Relaxed structures from a DFT study of S on O's site in In2O3 (Ia-3)

They can include metastable forms and reference structures, such as a clean host or a free molecule. Learned potentials proposed many of the starting structures, and made any amorphous part.

A periodic cell (In64O95S, charge +2), relaxed in r2SCAN:
160
Lattice="-10.1568 -10.1568 0 -10.1568 0 -10.1568 0 -10.1568 -10.1568" pbc="T T T"
O -11.566 -11.5 -19.379
O -14.267 -13.815 -18.981
O -16.572 -16.213 -18.923
In -13.037 -15.235 -17.775
In -12.381 -10.181 -17.849
In -10.157 -7.615 -17.524
In -15.235 -12.695 -17.44
O -16.568 -14.265 -16.68
O -13.9 -11.123 -16.679
O -8.794 -9.17 -16.663
O -16.159 -18.91 -16.623
O -14.275 -16.658 -16.59
O -11.168 -11.619 -16.623
O -18.873 -16.522 -16.336
O -11.614 -8.834 -16.323
O -13.806 -13.892 -16.218
In -17.643 -17.988 -15.433
In -10.214 -10.224 -15.375
In -12.708 -17.434 -15.246
In -15.213 -15.208 -15.243
In -10.16 -15.215 -15.244
In -17.756 -13.037 -15.247
In -12.722 -12.357 -15.241
In -5.108 -10.174 -15.238
O -13.878 -18.976 -14.282
O -16.63 -16.547 -14.294
O -11.583 -13.879 -14.276
O -8.748 -11.361 -14.259
O -13.801 -8.821 -14.285
S -9.731 -7.999 -14.086
O -10.902 -6.783 -14.135
O -11.125 -16.652 -13.923
O -18.989 -14.31 -13.85
O -16.213 -13.808 -13.898
O -14.267 -11.576 -13.898
O -6.601 -9.13 -13.858
O -13.891 -16.207 -13.821
O -8.807 -14.197 -13.82
O -11.498 -11.105 -13.843
In -15.252 -17.759 -13.05
In -10.18 -12.673 -13.045
In -17.442 -15.233 -12.709
In -12.355 -15.231 -12.716
In -13.036 -10.162 -12.703
In -2.892 -10.162 -12.717
In -12.392 -5.024 -12.668
In -7.887 -10.241 -12.622
In -10.156 -17.774 -12.39
In -15.24 -12.694 -12.361
In -5.067 -12.706 -12.356
In -10.148 -7.632 -11.785
O -11.508 -19.341 -11.629
O -8.808 -16.201 -11.632
O -13.9 -14.264 -11.598
O -6.375 -11.154 -11.566
O -16.575 -11.126 -11.596
O -11.134 -13.795 -11.513
O -19.339 -11.596 -11.516
O -9.171 -11.601 -11.49
O -11.516 -9.243 -11.477
O -14.256 -8.738 -11.512
O -4.136 -8.736 -11.526
O -6.065 -6.496 -11.513
O -8.806 -6.002 -11.488
O -11.131 -3.653 -11.503
O -11.581 -16.573 -11.162
O -16.675 -13.898 -11.142
O -6.502 -13.899 -11.134
O -13.806 -11.496 -11.138
O -3.645 -11.497 -11.135
O -8.633 -8.901 -11.072
O -11.654 -6.37 -11.128
In -7.611 -17.438 -10.206
In -15.236 -15.221 -10.174
In -10.159 -15.239 -10.201
In -12.706 -13.046 -10.172
In -17.768 -12.343 -10.173
In -15.241 -10.167 -10.173
In -5.059 -10.159 -10.153
In -2.544 -7.949 -10.202
In -7.594 -12.377 -10.133
In -10.162 -10.245 -10.094
In -12.756 -7.994 -10.116
In -7.551 -7.249 -10.105
In -10.143 -4.998 -10.109
In -12.708 -2.869 -10.148
O -8.752 -13.893 -9.222
O -11.61 -11.515 -9.16
O -16.655 -8.812 -9.211
O -6.49 -8.818 -9.184
O -13.803 -6.414 -9.198
O -3.661 -6.418 -9.215
O -8.704 -3.719 -9.162
O -9.18 -16.659 -8.883
O -0.972 -8.738 -8.877
O -11.495 -14.28 -8.754
O -14.272 -13.804 -8.829
O -16.205 -11.583 -8.827
O -6.041 -11.576 -8.819
O -3.736 -9.172 -8.765
O -11.113 -8.726 -8.826
O -9.198 -6.51 -8.83
O -8.823 -0.952 -8.753
O -8.807 -11.156 -8.712
O -13.907 -9.208 -8.721
O -6.404 -6.023 -8.716
O -11.499 -4.089 -8.726
In -10.179 -12.708 -7.969
In -15.225 -7.606 -7.993
In -5.074 -7.62 -7.976
In -10.14 -2.528 -7.977
In -7.936 -15.196 -7.697
In -17.431 -10.161 -7.655
In -2.89 -5.07 -7.656
In -12.368 -10.164 -7.595
In -7.272 -10.153 -7.612
In -7.948 -5.065 -7.596
In -10.157 -7.616 -7.264
In -5.081 -2.538 -7.287
O -9.156 -13.768 -6.46
O -13.911 -11.138 -6.496
O -8.818 -9.184 -6.511
O -4.132 -6.479 -6.454
O -1.349 -6.059 -6.535
O -11.496 -6.048 -6.513
O -6.412 -4.087 -6.495
O -11.139 -11.604 -6.411
O -6.038 -8.725 -6.426
O -9.181 -3.619 -6.41
O -6.501 -11.494 -6.055
O -3.639 -3.743 -6.059
O -6.526 -1.327 -6.056
O -11.592 -8.828 -6.043
O -8.725 -6.403 -6.048
In -10.14 -15.173 -5.214
In -2.606 -7.335 -5.216
In -12.706 -12.37 -5.08
In -10.154 -10.174 -5.087
In -5.084 -10.162 -5.088
In -7.608 -7.954 -5.087
In -5.059 -5.061 -5.087
In -7.615 -2.852 -5.076
O -8.732 -11.515 -4.119
O -6.452 -6.409 -4.126
O -1.42 -3.839 -4.117
O -9.186 -8.74 -3.765
O -11.51 -11.18 -3.663
O -6.413 -9.18 -3.664
O -3.604 -6.08 -3.7
O -6.034 -3.645 -3.748
O -4.13 -1.424 -3.746
In -10.138 -12.718 -2.896
In -5.058 -7.623 -2.898
In -7.956 -10.16 -2.562
In -7.267 -5.068 -2.562
O -6.023 -6.498 -1.372
O -3.753 -4.102 -1.421
O -8.732 -8.818 -1.006
In -10.158 -10.153 -0.048
In -5.085 -5.079 -0.006

A periodic cell (In64O95S, charge +4), relaxed in r2SCAN:
160
Lattice="-10.1568 -10.1568 0 -10.1568 0 -10.1568 0 -10.1568 -10.1568" pbc="T T T"
In -10.154 -10.133 -20.263
O -11.583 -11.52 -19.397
O -14.276 -13.78 -18.958
O -16.581 -16.186 -18.863
In -13.063 -15.219 -17.762
In -12.404 -10.248 -17.85
In -15.263 -12.676 -17.424
In -10.109 -7.565 -17.437
O -11.155 -11.637 -16.677
O -8.68 -9.067 -16.72
O -16.089 -18.901 -16.638
O -14.281 -16.623 -16.558
O -16.584 -14.229 -16.634
O -13.891 -11.096 -16.645
O -18.889 -16.54 -16.185
O -13.8 -13.865 -16.203
In -9.232 -11.006 -16.097
O -11.518 -8.904 -15.825
In -17.566 -17.97 -15.443
In -12.713 -12.332 -15.269
In -12.726 -17.409 -15.215
In -15.216 -15.17 -15.215
In -10.179 -15.193 -15.247
In -17.792 -12.994 -15.209
In -5.138 -10.175 -15.219
S -10.698 -9.543 -14.602
O -13.918 -18.951 -14.254
O -16.63 -16.531 -14.271
O -13.844 -8.775 -14.257
O -11.526 -13.726 -14.219
O -8.658 -11.616 -14.16
O -11.528 -10.754 -13.971
O -11.145 -16.589 -13.88
O -16.211 -13.772 -13.884
O -14.199 -11.56 -13.886
O -6.668 -9.129 -13.906
O -11.081 -6.506 -13.895
O -13.894 -16.166 -13.796
O -8.783 -14.346 -13.809
O -18.984 -14.234 -13.796
In -15.25 -17.731 -13.025
In -10.039 -12.822 -12.955
In -17.453 -15.2 -12.691
In -12.364 -15.214 -12.667
In -2.909 -10.127 -12.673
In -12.359 -5.037 -12.687
In -7.89 -10.272 -12.649
In -13.157 -10.093 -12.637
In -10.184 -17.748 -12.331
In -15.236 -12.69 -12.348
In -5.063 -12.702 -12.318
In -10.281 -7.588 -12.303
O -8.836 -16.189 -11.558
O -13.898 -14.247 -11.564
O -16.577 -11.116 -11.575
O -6.393 -11.146 -11.551
O -11.542 -9.21 -11.558
O -8.849 -6.073 -11.617
O -11.521 -19.326 -11.508
O -11.133 -13.811 -11.465
O -9.192 -11.592 -11.477
O -14.292 -8.678 -11.473
O -4.152 -8.715 -11.492
O -6.082 -6.482 -11.513
O -11.121 -3.647 -11.495
O -19.344 -11.564 -11.417
O -8.784 -8.815 -11.374
O -11.598 -16.568 -11.091
O -16.671 -13.888 -11.119
O -6.52 -13.884 -11.108
O -13.809 -11.492 -11.124
O -3.662 -11.478 -11.118
O -11.636 -6.409 -11.127
In -7.627 -17.392 -10.154
In -17.77 -12.358 -10.151
In -15.213 -10.152 -10.179
In -10.189 -10.163 -10.15
In -7.64 -7.278 -10.201
In -10.162 -5.106 -10.19
In -5.093 -5.072 -10.156
In -12.728 -2.891 -10.186
In -10.175 -15.231 -10.121
In -5.091 -15.21 -10.133
In -12.714 -13.038 -10.122
In -7.609 -12.363 -10.096
In -5.088 -10.146 -10.136
In -12.709 -7.95 -10.12
In -2.568 -7.946 -10.136
O -16.595 -8.754 -9.262
O -8.761 -13.87 -9.164
O -11.606 -11.493 -9.169
O -6.565 -8.813 -9.223
O -13.8 -6.385 -9.187
O -3.681 -6.421 -9.176
O -8.735 -3.754 -9.197
O -9.177 -16.634 -8.801
O -14.281 -13.816 -8.81
O -16.196 -11.583 -8.832
O -6.065 -11.55 -8.79
O -11.124 -8.726 -8.815
O -9.196 -6.515 -8.844
O -6.439 -6.045 -8.752
O -11.538 -4.173 -8.79
O -11.508 -14.27 -8.691
O -8.839 -11.095 -8.737
O -13.894 -9.188 -8.728
O -3.758 -9.179 -8.721
O -1.005 -8.767 -8.644
O -8.858 -0.952 -8.519
In -10.236 -2.666 -8.098
In -15.176 -7.561 -7.996
In -5.124 -7.604 -7.966
In -10.188 -12.669 -7.933
In -17.279 -10.061 -7.771
In -7.949 -15.17 -7.619
In -12.385 -10.15 -7.592
In -7.313 -10.126 -7.599
In -7.954 -5.078 -7.639
In -2.892 -5.09 -7.617
In -10.18 -7.593 -7.271
In -5.09 -2.558 -7.29
O -13.991 -11.14 -6.496
O -8.851 -9.148 -6.474
O -1.35 -6.141 -6.476
O -11.504 -6.002 -6.489
O -6.399 -4.12 -6.512
O -9.203 -13.784 -6.403
O -11.174 -11.552 -6.394
O -6.077 -8.709 -6.424
O -4.11 -6.512 -6.416
O -9.182 -3.458 -6.37
O -8.744 -6.343 -6.067
O -6.513 -11.466 -6.03
O -11.627 -8.785 -6.034
O -3.657 -3.744 -6.043
O -6.768 -1.281 -6.044
In -10.166 -15.188 -5.068
In -12.732 -12.341 -5.06
In -5.109 -10.127 -5.068
In -7.65 -7.93 -5.069
In -5.053 -5.103 -5.076
In -10.194 -10.123 -5.048
In -2.602 -7.193 -5.021
In -7.489 -3.052 -4.996
O -8.767 -11.464 -4.068
O -6.507 -6.41 -4.113
O -1.443 -3.726 -4.102
O -9.213 -8.695 -3.706
O -5.978 -3.709 -3.689
O -4.175 -1.399 -3.731
O -11.543 -11.108 -3.626
O -6.441 -9.172 -3.64
O -3.738 -6.024 -3.612
In -10.168 -12.66 -2.853
In -5.117 -7.599 -2.868
In -7.977 -10.129 -2.509
In -7.256 -5.116 -2.492
O -3.75 -4.106 -1.411
O -6.047 -6.49 -1.314
O -8.757 -8.803 -0.913

A periodic cell (In64O95S, charge +1, atomic moments summing to 0.8 μB), relaxed in r2SCAN:
160
Lattice="-10.1568 -10.1568 0 -10.1568 0 -10.1568 0 -10.1568 -10.1568" pbc="T T T"
O -11.571 -11.494 -19.376
O -14.27 -13.808 -18.979
O -16.58 -16.205 -18.908
In -13.043 -15.233 -17.774
In -12.384 -10.172 -17.832
In -10.144 -7.632 -17.48
In -15.243 -12.691 -17.442
O -16.571 -14.261 -16.673
O -13.905 -11.126 -16.672
O -8.776 -9.196 -16.727
O -16.125 -18.934 -16.633
O -14.276 -16.659 -16.581
O -11.181 -11.646 -16.632
O -18.849 -16.543 -16.298
O -11.602 -8.851 -16.287
O -13.812 -13.891 -16.217
In -17.593 -18.017 -15.439
In -10.184 -10.282 -15.402
In -20.282 -15.244 -15.263
In -12.701 -17.431 -15.241
In -15.212 -15.208 -15.237
In -10.159 -15.22 -15.24
In -17.767 -13.04 -15.244
In -12.727 -12.364 -15.23
O -13.836 -18.979 -14.275
O -16.614 -16.552 -14.286
O -11.583 -13.889 -14.27
O -8.727 -11.438 -14.271
O -13.802 -8.819 -14.269
S -9.434 -8.349 -14.037
O -11.12 -16.656 -13.911
O -16.206 -13.805 -13.895
O -14.271 -11.575 -13.895
O -6.479 -9.169 -13.853
O -11.099 -6.545 -13.868
O -13.883 -16.204 -13.814
O -18.968 -14.289 -13.819
O -8.811 -14.228 -13.813
O -11.5 -11.129 -13.845
In -15.233 -17.767 -13.045
In -10.168 -12.68 -13.042
In -17.43 -15.237 -12.698
In -12.345 -15.234 -12.704
In -13.026 -10.157 -12.703
In -7.933 -10.166 -12.653
In -2.882 -10.161 -12.705
In -12.377 -5.042 -12.683
In -10.153 -17.773 -12.374
In -15.229 -12.699 -12.356
In -5.08 -12.695 -12.355
In -10.232 -7.524 -11.974
O -11.5 -19.341 -11.61
O -8.812 -16.201 -11.61
O -13.89 -14.27 -11.586
O -16.571 -11.131 -11.595
O -6.411 -11.123 -11.584
O -11.124 -13.8 -11.502
O -19.336 -11.59 -11.512
O -9.186 -11.566 -11.501
O -11.527 -9.193 -11.504
O -14.268 -8.736 -11.503
O -4.118 -8.731 -11.515
O -6.06 -6.505 -11.506
O -8.813 -5.984 -11.492
O -11.131 -3.643 -11.495
O -11.578 -16.575 -11.145
O -16.655 -13.902 -11.132
O -6.51 -13.886 -11.133
O -13.797 -11.5 -11.136
O -3.661 -11.491 -11.131
O -8.715 -8.825 -11.07
O -11.669 -6.341 -11.033
In -7.617 -17.434 -10.182
In -15.226 -15.235 -10.161
In -10.156 -15.238 -10.179
In -5.089 -15.225 -10.162
In -12.696 -13.047 -10.157
In -17.764 -12.354 -10.177
In -7.615 -12.353 -10.151
In -15.232 -10.168 -10.174
In -5.078 -10.149 -10.161
In -2.538 -7.955 -10.182
In -12.709 -2.868 -10.155
In -10.164 -10.186 -10.115
In -12.749 -7.983 -10.111
In -7.59 -7.254 -10.116
In -10.153 -5.007 -10.1
O -8.745 -13.885 -9.208
O -11.592 -11.508 -9.17
O -16.65 -8.815 -9.213
O -6.495 -8.811 -9.182
O -13.823 -6.41 -9.186
O -3.648 -6.422 -9.193
O -8.701 -3.726 -9.165
O -9.188 -16.659 -8.855
O -0.97 -8.738 -8.856
O -14.256 -13.82 -8.816
O -16.189 -11.598 -8.833
O -6.05 -11.574 -8.826
O -3.743 -9.179 -8.759
O -11.129 -8.725 -8.806
O -9.197 -6.494 -8.805
O -8.813 -0.973 -8.76
O -11.491 -14.281 -8.734
O -8.815 -11.139 -8.72
O -13.905 -9.209 -8.721
O -6.405 -6.036 -8.717
O -11.507 -4.083 -8.716
In -10.166 -12.705 -7.956
In -15.224 -7.605 -7.995
In -5.067 -7.618 -7.958
In -10.139 -2.537 -7.986
In -7.953 -15.202 -7.666
In -17.408 -10.182 -7.665
In -12.356 -10.162 -7.6
In -7.274 -10.15 -7.617
In -7.948 -5.075 -7.596
In -2.867 -5.09 -7.62
In -10.159 -7.614 -7.262
In -5.068 -2.553 -7.281
O -13.891 -11.148 -6.499
O -8.817 -9.183 -6.506
O -1.32 -6.074 -6.489
O -11.5 -6.044 -6.507
O -6.406 -4.109 -6.493
O -9.183 -13.8 -6.425
O -11.125 -11.589 -6.413
O -6.044 -8.726 -6.421
O -4.093 -6.508 -6.421
O -9.178 -3.63 -6.413
O -6.506 -11.493 -6.054
O -6.502 -1.345 -6.061
O -11.586 -8.821 -6.039
O -8.73 -6.409 -6.039
O -3.636 -3.751 -6.049
In -12.686 -12.37 -5.08
In -10.152 -10.164 -5.08
In -5.081 -10.155 -5.085
In -7.613 -7.957 -5.081
In -2.532 -7.316 -5.11
In -5.059 -5.082 -5.08
In -7.603 -2.873 -5.075
In -5.074 -0.033 -5.076
O -8.729 -11.507 -4.116
O -6.48 -6.416 -4.117
O -1.412 -3.78 -4.111
O -9.184 -8.736 -3.751
O -11.498 -11.15 -3.658
O -6.414 -9.182 -3.658
O -3.687 -6.061 -3.662
O -6.035 -3.655 -3.742
O -4.106 -1.436 -3.738
In -10.145 -12.706 -2.889
In -5.071 -7.62 -2.887
In -7.954 -10.16 -2.554
In -7.271 -5.073 -2.552
O -6.038 -6.495 -1.354
O -3.75 -4.098 -1.424
O -8.728 -8.817 -0.992
In -10.152 -10.154 -0.03

A periodic cell (In64O95S, charge +3, atomic moments summing to 0.8 μB), relaxed in r2SCAN:
160
Lattice="-10.1568 -10.1568 0 -10.1568 0 -10.1568 0 -10.1568 -10.1568" pbc="T T T"
O -11.559 -11.492 -19.374
O -14.267 -13.814 -18.976
O -16.568 -16.217 -18.914
In -13.033 -15.236 -17.776
In -12.389 -10.185 -17.848
In -10.159 -7.617 -17.511
In -15.236 -12.692 -17.445
O -16.564 -14.267 -16.675
O -13.904 -11.125 -16.676
O -16.131 -18.925 -16.642
O -14.273 -16.662 -16.591
O -11.189 -11.648 -16.631
O -8.786 -9.168 -16.613
O -18.874 -16.535 -16.308
O -11.593 -8.849 -16.307
O -13.803 -13.894 -16.224
In -17.558 -17.966 -15.455
In -10.218 -10.294 -15.383
In -12.702 -17.44 -15.25
In -15.193 -15.2 -15.241
In -17.746 -13.032 -15.244
In -12.735 -12.37 -15.231
O -13.872 -18.98 -14.282
O -16.607 -16.533 -14.289
O -11.577 -13.885 -14.269
O -8.743 -11.38 -14.265
O -13.807 -8.835 -14.284
S -9.668 -8.053 -14.155
O -10.822 -6.905 -14.123
O -11.12 -16.655 -13.924
O -16.205 -13.801 -13.9
O -14.271 -11.58 -13.901
O -6.591 -9.126 -13.877
O -13.879 -16.21 -13.821
O -18.984 -14.311 -13.845
O -8.8 -14.205 -13.819
O -11.499 -11.121 -13.838
In -15.234 -17.759 -13.045
In -10.171 -12.687 -13.037
In -17.426 -15.221 -12.71
In -12.348 -15.236 -12.71
In -13.038 -10.171 -12.709
In -2.881 -10.162 -12.713
In -12.42 -4.982 -12.655
In -7.874 -10.252 -12.65
In -10.15 -17.775 -12.391
In -15.232 -12.694 -12.358
In -5.071 -12.699 -12.355
In -10.161 -7.593 -11.797
O -11.502 -19.339 -11.625
O -8.802 -16.208 -11.622
O -13.894 -14.264 -11.596
O -16.567 -11.125 -11.593
O -6.371 -11.149 -11.57
O -11.126 -13.799 -11.499
O -19.332 -11.594 -11.5
O -9.162 -11.593 -11.5
O -11.491 -9.214 -11.529
O -14.248 -8.743 -11.516
O -4.128 -8.733 -11.521
O -6.062 -6.489 -11.519
O -8.818 -5.993 -11.513
O -11.14 -3.632 -11.498
O -11.572 -16.574 -11.156
O -16.667 -13.896 -11.137
O -6.507 -13.899 -11.136
O -13.795 -11.496 -11.137
O -3.643 -11.488 -11.134
O -8.638 -8.872 -11.14
O -11.671 -6.35 -11.144
In -7.605 -17.443 -10.2
In -15.226 -15.219 -10.17
In -10.149 -15.242 -10.194
In -5.092 -15.229 -10.155
In -12.699 -13.05 -10.166
In -17.76 -12.34 -10.17
In -15.233 -10.171 -10.172
In -5.058 -10.156 -10.154
In -2.541 -7.947 -10.199
In -7.591 -12.376 -10.135
In -10.157 -10.237 -10.121
In -12.754 -7.989 -10.127
In -7.55 -7.24 -10.121
In -10.146 -4.983 -10.114
In -12.716 -2.853 -10.134
O -8.744 -13.895 -9.217
O -11.598 -11.514 -9.171
O -16.65 -8.817 -9.207
O -6.502 -8.818 -9.198
O -13.797 -6.408 -9.204
O -3.652 -6.416 -9.207
O -8.702 -3.711 -9.165
O -9.174 -16.66 -8.861
O -11.107 -8.723 -8.853
O -0.973 -8.735 -8.864
O -14.258 -13.805 -8.822
O -16.201 -11.588 -8.822
O -6.041 -11.573 -8.824
O -3.739 -9.169 -8.761
O -9.198 -6.503 -8.848
O -11.485 -14.293 -8.734
O -8.806 -11.146 -8.729
O -13.896 -9.209 -8.731
O -6.402 -6.023 -8.725
O -11.501 -4.085 -8.727
O -8.821 -0.934 -8.727
In -10.17 -12.702 -7.975
In -15.207 -7.607 -8.007
In -5.081 -7.617 -7.983
In -10.139 -2.534 -7.979
In -7.928 -15.194 -7.692
In -17.41 -10.171 -7.648
In -12.359 -10.165 -7.604
In -7.273 -10.152 -7.619
In -7.942 -5.067 -7.6
In -2.883 -5.073 -7.643
In -10.152 -7.617 -7.279
In -5.072 -2.545 -7.282
O -9.145 -13.764 -6.461
O -13.899 -11.146 -6.502
O -8.817 -9.182 -6.516
O -4.127 -6.484 -6.457
O -11.491 -6.052 -6.518
O -1.342 -6.066 -6.468
O -6.402 -4.095 -6.496
O -11.128 -11.604 -6.415
O -6.039 -8.725 -6.433
O -9.175 -3.623 -6.412
O -6.506 -11.493 -6.063
O -11.588 -8.829 -6.055
O -8.719 -6.404 -6.056
O -3.627 -3.75 -6.05
O -6.518 -1.33 -6.049
In -10.126 -15.146 -5.203
In -2.629 -7.362 -5.22
In -12.69 -12.372 -5.083
In -10.149 -10.171 -5.089
In -5.093 -10.167 -5.091
In -7.604 -7.951 -5.09
In -10.155 -5.064 -5.089
In -5.051 -5.064 -5.082
In -7.607 -2.865 -5.078
In -5.087 -0.03 -5.079
O -8.728 -11.518 -4.11
O -6.439 -6.413 -4.123
O -1.41 -3.848 -4.107
O -9.178 -8.742 -3.765
O -11.502 -11.182 -3.665
O -6.409 -9.177 -3.663
O -3.572 -6.092 -3.699
O -6.027 -3.652 -3.745
O -4.114 -1.43 -3.744
In -10.133 -12.709 -2.885
In -5.056 -7.623 -2.893
In -7.948 -10.158 -2.558
In -7.265 -5.075 -2.558
O -6.018 -6.5 -1.364
O -3.77 -4.084 -1.408
O -8.729 -8.819 -1.001
In -10.157 -10.147 -0.043

A periodic cell (In64O95S, charge +5, atomic moments summing to 0.8 μB), relaxed in r2SCAN:
160
Lattice="-10.1568 -10.1568 0 -10.1568 0 -10.1568 0 -10.1568 -10.1568" pbc="T T T"
In -10.15 -10.128 -20.264
O -11.578 -11.531 -19.414
O -14.279 -13.778 -18.961
O -16.583 -16.181 -18.867
In -12.433 -10.28 -17.896
In -13.074 -15.229 -17.767
In -10.088 -7.567 -17.452
In -15.28 -12.682 -17.434
O -11.162 -11.603 -16.666
O -13.897 -11.103 -16.652
O -16.105 -18.896 -16.635
O -14.283 -16.63 -16.556
O -16.589 -14.231 -16.631
O -8.728 -9.104 -16.632
O -18.884 -16.552 -16.194
O -13.813 -13.877 -16.215
In -9.163 -11.125 -16.216
O -11.499 -8.949 -15.779
In -17.573 -17.977 -15.419
In -12.732 -12.357 -15.294
In -12.719 -17.405 -15.216
In -15.223 -15.178 -15.217
In -10.178 -15.183 -15.249
In -17.794 -12.993 -15.209
In -5.123 -10.167 -15.217
S -10.732 -9.538 -14.599
O -13.906 -18.947 -14.253
O -16.633 -16.529 -14.263
O -13.825 -8.77 -14.268
O -11.52 -13.701 -14.224
O -8.73 -11.557 -14.199
O -11.488 -10.716 -13.995
O -11.139 -16.574 -13.881
O -16.202 -13.761 -13.887
O -14.166 -11.546 -13.885
O -6.651 -9.131 -13.898
O -11.062 -6.573 -13.897
O -13.891 -16.16 -13.799
O -8.772 -14.327 -13.813
O -18.98 -14.242 -13.794
In -15.241 -17.726 -13.021
In -10.027 -12.831 -12.947
In -17.438 -15.189 -12.687
In -12.365 -15.211 -12.665
In -7.89 -10.266 -12.658
In -2.903 -10.128 -12.673
In -12.358 -5.037 -12.682
In -13.188 -10.083 -12.622
In -10.182 -17.744 -12.334
In -15.231 -12.688 -12.347
In -5.059 -12.695 -12.315
In -10.256 -7.543 -12.242
O -8.837 -16.183 -11.564
O -13.893 -14.241 -11.563
O -16.57 -11.112 -11.575
O -6.397 -11.145 -11.559
O -11.533 -9.207 -11.61
O -8.834 -6.046 -11.596
O -11.517 -19.323 -11.502
O -11.134 -13.808 -11.464
O -9.186 -11.584 -11.49
O -14.298 -8.669 -11.469
O -4.147 -8.714 -11.494
O -6.073 -6.476 -11.509
O -11.119 -3.646 -11.495
O -19.336 -11.564 -11.402
O -8.779 -8.807 -11.375
O -11.596 -16.566 -11.091
O -16.664 -13.883 -11.114
O -6.521 -13.88 -11.11
O -13.81 -11.486 -11.119
O -3.662 -11.474 -11.115
O -11.639 -6.395 -11.111
In -7.624 -17.386 -10.163
In -15.217 -10.15 -10.171
In -10.189 -10.162 -10.156
In -7.625 -7.267 -10.192
In -10.157 -5.09 -10.179
In -5.085 -5.068 -10.154
In -12.74 -2.898 -10.197
In -10.175 -15.228 -10.123
In -5.094 -15.207 -10.135
In -12.711 -13.035 -10.118
In -17.761 -12.358 -10.149
In -7.61 -12.36 -10.097
In -5.098 -10.14 -10.146
In -12.714 -7.948 -10.12
In -2.569 -7.941 -10.139
O -16.599 -8.746 -9.26
O -8.763 -13.868 -9.166
O -11.603 -11.489 -9.173
O -6.565 -8.809 -9.222
O -13.806 -6.385 -9.191
O -3.677 -6.42 -9.171
O -8.736 -3.74 -9.185
O -9.172 -16.636 -8.809
O -14.277 -13.811 -8.809
O -16.205 -11.574 -8.824
O -6.069 -11.544 -8.795
O -11.125 -8.72 -8.835
O -9.192 -6.507 -8.842
O -11.553 -4.181 -8.796
O -11.504 -14.273 -8.685
O -8.841 -11.092 -8.742
O -13.897 -9.186 -8.727
O -3.765 -9.177 -8.732
O -6.432 -6.037 -8.747
O -1.006 -8.784 -8.622
O -8.864 -0.944 -8.472
In -10.268 -2.68 -8.114
In -15.18 -7.556 -7.995
In -5.124 -7.602 -7.967
In -10.185 -12.668 -7.93
In -17.271 -10.037 -7.766
In -7.947 -15.166 -7.624
In -12.384 -10.148 -7.594
In -7.317 -10.122 -7.601
In -7.945 -5.071 -7.638
In -2.887 -5.09 -7.617
In -10.18 -7.587 -7.276
In -5.085 -2.555 -7.292
O -13.991 -11.139 -6.497
O -8.85 -9.137 -6.476
O -1.351 -6.178 -6.466
O -11.503 -5.99 -6.49
O -6.403 -4.107 -6.506
O -9.206 -13.794 -6.401
O -11.174 -11.55 -6.393
O -6.075 -8.705 -6.424
O -4.118 -6.503 -6.417
O -9.182 -3.405 -6.368
O -8.743 -6.322 -6.067
O -6.515 -11.465 -6.032
O -11.622 -8.78 -6.042
O -3.653 -3.746 -6.043
O -6.771 -1.283 -6.04
In -10.154 -15.204 -5.064
In -12.725 -12.347 -5.058
In -5.111 -10.124 -5.077
In -7.65 -7.923 -5.072
In -5.057 -5.094 -5.078
In -10.191 -10.121 -5.048
In -2.626 -7.163 -5.019
In -7.472 -3.044 -4.974
O -8.765 -11.464 -4.062
O -6.507 -6.403 -4.114
O -1.437 -3.753 -4.104
O -9.207 -8.693 -3.706
O -5.971 -3.707 -3.681
O -4.169 -1.4 -3.733
O -11.537 -11.118 -3.624
O -6.429 -9.17 -3.641
O -3.739 -6.015 -3.606
In -10.161 -12.663 -2.85
In -5.122 -7.593 -2.871
In -7.971 -10.126 -2.509
In -7.252 -5.114 -2.488
O -3.753 -4.109 -1.417
O -6.045 -6.488 -1.317
O -8.754 -8.801 -0.911
